Orthorhombic HoNiGe3 from first principles

The starting structure is Materials Project mp-1079921.

VASP relaxed the atoms and the lattice in PBE, with PBE PAW potentials (Ni_pv, Ge_d, Ho_3), a 520 eV cutoff, Gaussian smearing of 0.1 eV and 6×7×6 k-points along the computed cell's own vectors. The spins are collinear and spin–orbit coupling is left out, so no moment has an orbital part. An atom's moment is the part within a sphere round it, so the atoms' moments needn't add up to the cell's.

Computing times, on virtual CPUs of a shared Intel Xeon server
Method | k-points | Work | Runs | Total CPU time
PBE (VASP) | 6×7×6 | 1 cell of 10 atoms, relaxed | 7 | 5.7 h
A total includes any relaxation, mostly from another method's geometry, and further runs for band edges, spin states, other properties or references, whose cells and meshes can differ.

The 4f electrons of Ho are frozen in the core, as in Ho³⁺, so no computed moment includes theirs. By Hund's rules the free ion has 10 μB, from spin and orbit together, and a crystal's field can lower that. The PBE formation energy is against the pure elements, each relaxed by the same method, and has no fitted corrections. In a test on known compounds, such values lay typically 0.05 eV per atom from measured enthalpies, and over 0.18 in one case of ten. It doesn't show whether the crystal is stable against other compounds.

The crystal is orthorhombic, Cmmm (No. 65), with a = 4.084 Å, b = 21.677 Å, c = 4.085 Å. These and the sites are of the conventional cell, and the computed one has 10 atoms.

Element | Site | Position | Spin moment in PBE, without the 4f electrons of Ho (μB)
Ni | 4i | 0, 0.3889, 0 | 0.00
Ge | 4i | 0, 0.2834, 0 | 0.00
Ge | 4j | 0, 0.4425, 1/2 | 0.00
Ge | 4i | 0, 0.0575, 0 | 0.00
Ho | 4j | 0, 0.1685, 1/2 | 0.00

Net spin moment of the 10-atom cell, without the 4f electrons of Ho: PBE gives 0.00 μB
Formation energy: PBE gives −0.562 eV/atom
Volume: PBE gives 18.08 Å³ per atom

In PBE the state given has no atom with a moment of 0.1 μB or more, and no gap or one of under 0.1 eV. Its spins started with sizes of 1.5 μB on Ni. The crystal was first relaxed from a start with parallel spins, and two other patterns of signs were then tried at that geometry. Both ended with much the same moments as the first. An order that wasn't tried may lie lower. The relaxation kept the symmetry of the atoms and their starting spins. Any distortions of under 0.02 Å were then averaged out.